Relaxed structures: ZrTi3Te8

One point defect at a time was put into a sheet of ZrTi3Te8: Ti vacancy; Zr-on-Ti antisite; Te vacancy (next to 2 Ti and 1 Zr). The perfect cell has 36 atoms. Its lattice was held, and the atoms relaxed.

A sheet of ZrTi3Te8, relaxed in r2SCAN:
36
Lattice="0 13.3656 0 -11.5749 -6.6828 0 0 0 16.5449" pbc="T T F"
Te -9.584 -5.533 6.544
Te -7.717 -2.299 6.544
Te -9.708 1.15 6.544
Te -5.725 1.15 6.544
Te -1.991 1.15 6.544
Te -3.858 4.383 6.544
Te -5.85 7.832 6.544
Te -1.867 7.832 6.544
Te 0 11.066 6.544
Te -3.858 -2.228 6.602
Te -7.717 4.455 6.602
Te 0 4.455 6.602
Ti -9.646 -3.341 8.272
Ti -5.787 -3.341 8.272
Zr -7.717 0 8.272
Ti -3.858 0 8.272
Zr 0 0 8.272
Ti -9.646 3.341 8.272
Ti -5.787 3.341 8.272
Ti -1.929 3.341 8.272
Ti -7.717 6.683 8.272
Zr -3.858 6.683 8.272
Ti 0 6.683 8.272
Ti -1.929 10.024 8.272
Te -7.717 -4.455 9.943
Te -3.858 2.228 9.943
Te 0 8.91 9.943
Te -9.708 -1.15 10.001
Te -5.725 -1.15 10.001
Te -1.991 -1.15 10.001
Te -7.717 2.299 10.001
Te 0 2.299 10.001
Te -9.584 5.533 10.001
Te -5.85 5.533 10.001
Te -1.867 5.533 10.001
Te -3.858 8.982 10.001

A sheet of ZrTi3Te8, relaxed in PBEsol:
36
Lattice="0 12.9089 0 -11.1795 -6.4545 0 0 0 16.5449" pbc="T T F"
Te -9.254 -5.343 6.496
Te -7.453 -2.223 6.496
Te -9.378 1.111 6.496
Te -5.528 1.111 6.496
Te -1.925 1.111 6.496
Te -3.726 4.231 6.496
Te -5.652 7.566 6.496
Te -1.801 7.566 6.496
Te 0 10.686 6.496
Te -3.726 -2.151 6.555
Te -7.453 4.303 6.555
Te 0 4.303 6.555
Ti -9.316 -3.227 8.272
Ti -5.59 -3.227 8.272
Zr -7.453 0 8.272
Ti -3.726 0 8.272
Zr 0 0 8.272
Ti -9.316 3.227 8.272
Ti -5.59 3.227 8.272
Ti -1.863 3.227 8.272
Ti -7.453 6.454 8.272
Zr -3.726 6.454 8.272
Ti 0 6.454 8.272
Ti -1.863 9.682 8.272
Te -7.453 -4.303 9.989
Te -9.378 -1.111 10.049
Te -5.528 -1.111 10.049
Te -1.925 -1.111 10.049
Te -7.453 2.223 10.049
Te -3.726 2.151 9.989
Te 0 2.223 10.049
Te -9.254 5.343 10.049
Te -5.652 5.343 10.049
Te -1.801 5.343 10.049
Te 0 8.606 9.989
Te -3.726 8.677 10.049

A sheet of ZrTi3Te8, relaxed in r2SCAN+rVV10:
36
Lattice="0 13.2468 0 -11.4721 -6.6234 0 0 0 16.5449" pbc="T T F"
Te -9.498 -5.484 6.532
Te -7.648 -2.279 6.532
Te -9.622 1.14 6.532
Te -5.674 1.14 6.532
Te -1.974 1.14 6.532
Te -3.824 4.344 6.532
Te -5.798 7.763 6.532
Te -1.85 7.763 6.532
Te 0 10.968 6.532
Te -3.824 -2.208 6.591
Te -7.648 4.416 6.591
Te 0 4.416 6.591
Ti -9.56 -3.312 8.272
Ti -5.736 -3.312 8.272
Zr -7.648 0 8.272
Ti -3.824 0 8.272
Zr 0 0 8.272
Ti -9.56 3.312 8.272
Ti -5.736 3.312 8.272
Ti -1.912 3.312 8.272
Ti -7.648 6.623 8.272
Zr -3.824 6.623 8.272
Ti 0 6.623 8.272
Ti -1.912 9.935 8.272
Te -7.648 -4.416 9.954
Te -9.622 -1.14 10.013
Te -5.674 -1.14 10.013
Te -1.974 -1.14 10.013
Te -3.824 2.208 9.954
Te -7.648 2.279 10.013
Te 0 2.279 10.013
Te -9.498 5.484 10.013
Te -5.798 5.484 10.013
Te -1.85 5.484 10.013
Te 0 8.831 9.954
Te -3.824 8.903 10.013

A neutral Ti vacancy in a sheet of ZrTi3Te8, 36-atom cell, relaxed in r2SCAN:
35
Lattice="0 13.3656 0 -11.5749 -6.6828 0 0 0 16.5449" pbc="T T F"
Te -9.576 -5.52 6.54
Te -7.683 -2.297 6.537
Te -5.759 1.13 6.516
Te -2.07 1.087 6.526
Te -9.69 1.177 6.537
Te -3.952 4.346 6.526
Te -1.852 7.833 6.54
Te -11.441 -2.15 6.604
Te -7.732 4.474 6.591
Te -5.831 7.798 6.557
Te -3.85 11.115 6.591
Te -0.021 11.1 6.557
Ti -9.68 -3.319 8.272
Ti -11.572 -0.041 8.272
Zr -7.717 0 8.272
Ti -3.861 0.041 8.273
Zr -0.075 0.13 8.272
Ti -5.753 3.319 8.273
Ti -9.665 3.375 8.272
Zr -3.783 6.552 8.272
Ti -7.717 6.683 8.272
Ti -5.768 9.99 8.272
Ti -1.929 10.024 8.272
Te -3.992 2.15 9.941
Te -11.481 -4.346 10.019
Te -5.744 -1.177 10.008
Te -9.675 -1.13 10.029
Te -2.007 -1.15 10.005
Te -7.75 2.297 10.008
Te -5.857 5.52 10.005
Te -9.603 5.568 9.988
Te -1.788 5.596 10.019
Te -7.701 8.892 9.954
Te -3.838 8.948 9.988
Te -0.008 8.933 9.954

A neutral Ti vacancy in a sheet of ZrTi3Te8, 36-atom cell, relaxed in PBEsol:
35
Lattice="0 12.9089 0 -11.1795 -6.4545 0 0 0 16.5449" pbc="T T F"
Te -9.254 -5.331 6.495
Te -7.389 -2.215 6.483
Te -11.055 -2.08 6.542
Te -5.561 1.092 6.496
Te -9.34 1.163 6.483
Te -2.058 1.217 6.548
Te -3.701 4.064 6.548
Te -5.601 7.501 6.527
Te -1.79 7.56 6.495
Te -0.03 10.762 6.527
Te -7.445 4.311 6.561
Te -3.715 10.76 6.561
Ti -9.303 -3.188 8.228
Ti -11.139 -0.009 8.228
Zr -7.453 0 8.272
Ti -3.767 0.009 8.317
Zr -0.1 0.172 8.272
Ti -5.602 3.188 8.317
Ti -9.348 3.282 8.272
Zr -3.627 6.282 8.272
Ti -7.453 6.454 8.272
Ti -5.558 9.627 8.272
Ti -1.863 9.682 8.272
Te -9.345 -1.092 10.049
Te -3.851 2.08 10.003
Te -0.025 2.39 9.997
Te -1.669 5.238 9.997
Te -9.305 5.408 10.018
Te -7.461 8.598 9.984
Te -3.696 8.601 10.018
Te -0.011 8.603 9.984
Te -5.566 -1.163 10.062
Te -1.936 -1.106 10.05
Te -7.517 2.215 10.062
Te -5.652 5.331 10.05

A neutral Ti vacancy in a sheet of ZrTi3Te8, 36-atom cell, relaxed in r2SCAN+rVV10:
35
Lattice="0 13.2468 0 -11.4721 -6.6234 0 0 0 16.5449" pbc="T T F"
Te -9.493 -5.47 6.529
Te -7.612 -2.277 6.525
Te -5.706 1.121 6.51
Te -2.061 1.113 6.525
Te -9.602 1.17 6.525
Te -3.89 4.282 6.525
Te -5.773 7.723 6.549
Te -1.836 7.761 6.529
Te -0.022 11.009 6.549
Te -11.353 -2.139 6.592
Te -7.658 4.432 6.583
Te -3.815 11.023 6.583
Ti -9.59 -3.286 8.264
Ti -11.465 -0.039 8.264
Zr -7.648 0 8.272
Ti -3.831 0.039 8.281
Zr -0.081 0.14 8.272
Ti -9.581 3.349 8.272
Ti -5.706 3.286 8.281
Zr -3.743 6.483 8.272
Ti -7.648 6.623 8.272
Ti -5.715 9.898 8.272
Ti -1.912 9.935 8.272
Te -11.406 -4.282 10.02
Te -5.694 -1.17 10.02
Te -9.59 -1.121 10.035
Te -1.988 -1.138 10.016
Te -3.943 2.139 9.953
Te -7.684 2.277 10.02
Te -9.523 5.524 9.996
Te -5.803 5.47 10.016
Te -1.763 5.51 10.02
Te -7.638 8.815 9.962
Te -0.009 8.848 9.962
Te -3.802 8.861 9.996

A neutral Zr-on-Ti antisite in a sheet of ZrTi3Te8, 36-atom cell, relaxed in r2SCAN:
36
Lattice="0 13.3656 0 -11.5749 -6.6828 0 0 0 16.5449" pbc="T T F"
Te -7.705 -2.298 6.545
Te -5.73 1.147 6.544
Te -1.989 1.064 6.492
Te -9.701 1.159 6.545
Te -11.573 4.374 6.541
Te -3.932 4.429 6.492
Te -9.58 7.831 6.546
Te -5.857 7.839 6.541
Te -1.866 7.837 6.546
Te -11.497 -2.183 6.552
Te -7.728 4.458 6.6
Te -3.862 11.127 6.6
Ti -9.63 -3.343 8.275
Ti -11.568 0.015 8.275
Zr -7.717 0 8.272
Ti -3.865 -0.015 8.27
Ti -9.648 3.344 8.272
Ti -5.804 3.343 8.27
Zr -1.929 3.341 8.272
Zr -11.566 6.667 8.272
Ti -7.717 6.683 8.272
Zr -3.867 6.698 8.272
Ti -5.786 10.021 8.272
Ti -1.929 10.024 8.272
Te -11.572 2.239 9.945
Te -7.705 8.908 9.945
Te -5.732 -1.159 10
Te -9.703 -1.147 10.001
Te -3.936 2.183 9.993
Te -7.728 2.298 10
Te -9.576 5.527 10.004
Te -5.854 5.535 9.999
Te -3.86 8.992 10.004
Te -1.992 12.212 9.999
Te -11.502 -4.429 10.053
Te -1.869 5.619 10.053

A neutral Zr-on-Ti antisite in a sheet of ZrTi3Te8, 36-atom cell, relaxed in PBEsol:
36
Lattice="0 12.9089 0 -11.1795 -6.4545 0 0 0 16.5449" pbc="T T F"
Te -1.924 1.025 6.445
Te -3.801 4.276 6.445
Te -7.442 -2.221 6.495
Te -11.102 -2.107 6.505
Te -9.371 1.12 6.495
Te -5.535 1.108 6.495
Te -11.178 4.222 6.493
Te -9.249 7.564 6.497
Te -5.659 7.572 6.493
Te -1.801 7.572 6.497
Te -7.465 4.306 6.553
Te -3.73 10.746 6.553
Ti -9.302 -3.227 8.274
Ti -5.589 -3.228 8.272
Ti -11.173 0.012 8.274
Zr -7.453 0 8.272
Ti -3.733 -0.012 8.271
Ti -9.317 3.228 8.272
Ti -5.604 3.227 8.271
Zr -1.863 3.227 8.272
Zr -11.171 6.441 8.272
Ti -7.453 6.454 8.272
Zr -3.735 6.468 8.272
Ti -1.863 9.682 8.272
Te -3.803 2.107 10.04
Te -11.176 2.163 9.992
Te -5.657 5.345 10.048
Te -7.441 8.603 9.992
Te -1.926 11.792 10.048
Te -11.105 -4.276 10.1
Te -9.371 -1.108 10.05
Te -5.535 -1.12 10.05
Te -7.464 2.221 10.05
Te -9.247 5.337 10.052
Te -1.803 5.43 10.1
Te -3.728 8.687 10.052

A neutral Zr-on-Ti antisite in a sheet of ZrTi3Te8, 36-atom cell, relaxed in r2SCAN+rVV10:
36
Lattice="0 13.2468 0 -11.4721 -6.6234 0 0 0 16.5449" pbc="T T F"
Te -7.637 -2.277 6.531
Te -11.395 -2.163 6.541
Te -9.615 1.148 6.531
Te -5.679 1.137 6.532
Te -1.972 1.053 6.481
Te -11.47 4.334 6.529
Te -3.898 4.389 6.481
Te -9.494 7.762 6.533
Te -5.806 7.77 6.529
Te -1.85 7.767 6.533
Te -7.66 4.419 6.588
Te -3.827 11.027 6.588
Ti -9.543 -3.313 8.274
Ti -11.464 0.016 8.274
Zr -7.648 0 8.272
Ti -3.832 -0.016 8.271
Ti -9.561 3.313 8.272
Ti -5.754 3.313 8.271
Zr -1.912 3.312 8.272
Zr -11.462 6.607 8.272
Ti -7.648 6.623 8.272
Zr -3.834 6.64 8.272
Ti -5.735 9.933 8.272
Ti -1.912 9.935 8.272
Te -9.617 -1.137 10.013
Te -5.682 -1.148 10.014
Te -11.469 2.219 9.957
Te -3.901 2.163 10.004
Te -7.659 2.277 10.014
Te -9.491 5.477 10.016
Te -5.802 5.485 10.011
Te -7.636 8.828 9.957
Te -3.826 8.913 10.016
Te -1.974 12.103 10.011
Te -11.399 -4.389 10.064
Te -1.853 5.57 10.064

A neutral Te vacancy (next to 2 Ti and 1 Zr) in a sheet of ZrTi3Te8, 36-atom cell, relaxed in r2SCAN:
35
Lattice="0 13.3656 0 -11.5749 -6.6828 0 0 0 16.5449" pbc="T T F"
Te -11.558 4.372 6.442
Te -3.875 4.372 6.442
Te -2.065 1.115 6.489
Te -1.793 7.797 6.489
Te -9.609 -5.412 6.58
Te -11.534 -2.29 6.624
Te -9.619 1.122 6.567
Te -5.814 1.122 6.567
Te -7.717 4.538 6.556
Te -5.824 7.954 6.58
Te -3.899 11.076 6.624
Ti -2.052 3.284 8.229
Ti -9.652 3.454 8.231
Ti -5.781 3.454 8.231
Zr -3.772 6.626 8.195
Ti -1.807 9.967 8.229
Zr -0.087 13.309 8.195
Ti -11.516 -0.049 8.251
Ti -3.917 -0.049 8.251
Ti -7.717 6.745 8.255
Ti -9.982 -3.506 8.493
Zr -7.717 0.323 8.488
Ti -5.452 9.86 8.493
Te -7.717 -4.357 9.851
Te -11.542 2.225 9.922
Te -3.892 2.225 9.922
Te -9.668 -1.192 9.96
Te -5.765 -1.192 9.96
Te -1.867 5.512 9.972
Te -9.603 5.575 9.964
Te -5.83 5.575 9.964
Te -1.992 12.195 9.972
Te -0.187 2.178 10.105
Te -7.717 2.486 10.115
Te -3.672 8.861 10.105

A neutral Te vacancy (next to 2 Ti and 1 Zr) in a sheet of ZrTi3Te8, 36-atom cell, relaxed in PBEsol:
35
Lattice="0 12.9089 0 -11.1795 -6.4545 0 0 0 16.5449" pbc="T T F"
Te -2.016 1.064 6.443
Te -11.165 4.218 6.402
Te -3.741 4.218 6.402
Te -1.711 7.518 6.443
Te -9.292 -5.232 6.528
Te -9.293 1.099 6.517
Te -5.613 1.099 6.517
Te -7.453 4.406 6.51
Te -5.614 7.677 6.528
Te -11.149 -2.221 6.578
Te -3.757 10.688 6.578
Zr -0.095 -0.055 8.199
Ti -1.981 3.161 8.227
Ti -9.313 3.347 8.227
Ti -5.593 3.347 8.227
Zr -3.632 6.399 8.199
Ti -1.746 9.616 8.227
Ti -11.115 -0.055 8.257
Ti -3.791 -0.055 8.257
Ti -7.453 6.544 8.256
Ti -9.629 -3.383 8.48
Zr -7.453 0.298 8.464
Ti -5.277 9.526 8.48
Te -7.453 -4.213 9.931
Te -9.339 -1.151 10.024
Te -5.567 -1.151 10.024
Te -11.131 2.147 9.964
Te -3.775 2.147 9.964
Te -1.794 5.309 10.021
Te -9.277 5.4 10.008
Te -5.629 5.4 10.008
Te -1.933 11.764 10.021
Te -0.188 2.103 10.136
Te -7.453 2.409 10.136
Te -3.539 8.557 10.136

A neutral Te vacancy (next to 2 Ti and 1 Zr) in a sheet of ZrTi3Te8, 36-atom cell, relaxed in r2SCAN+rVV10:
35
Lattice="0 13.2468 0 -11.4721 -6.6234 0 0 0 16.5449" pbc="T T F"
Te -11.455 4.332 6.433
Te -3.841 4.332 6.433
Te -2.048 1.104 6.479
Te -7.648 4.501 6.546
Te -1.776 7.727 6.479
Te -9.52 -5.36 6.568
Te -11.429 -2.268 6.614
Te -9.534 1.109 6.554
Te -5.762 1.109 6.554
Te -5.776 7.887 6.568
Te -3.867 10.979 6.614
Ti -2.03 3.255 8.228
Ti -9.564 3.421 8.229
Ti -5.732 3.421 8.229
Zr -3.741 6.57 8.195
Ti -1.794 9.878 8.228
Zr -0.084 13.193 8.195
Ti -11.413 -0.05 8.253
Ti -3.883 -0.05 8.253
Ti -7.648 6.69 8.258
Ti -9.88 -3.469 8.491
Zr -7.648 0.302 8.478
Ti -5.416 9.778 8.491
Te -7.648 -4.324 9.879
Te -11.438 2.206 9.931
Te -3.858 2.206 9.931
Te -9.587 -1.179 9.983
Te -5.709 -1.179 9.983
Te -9.518 5.525 9.974
Te -5.778 5.525 9.974
Te -1.851 5.462 9.982
Te -1.973 12.086 9.982
Te -0.182 2.161 10.109
Te -7.648 2.455 10.114
Te -3.642 8.785 10.109
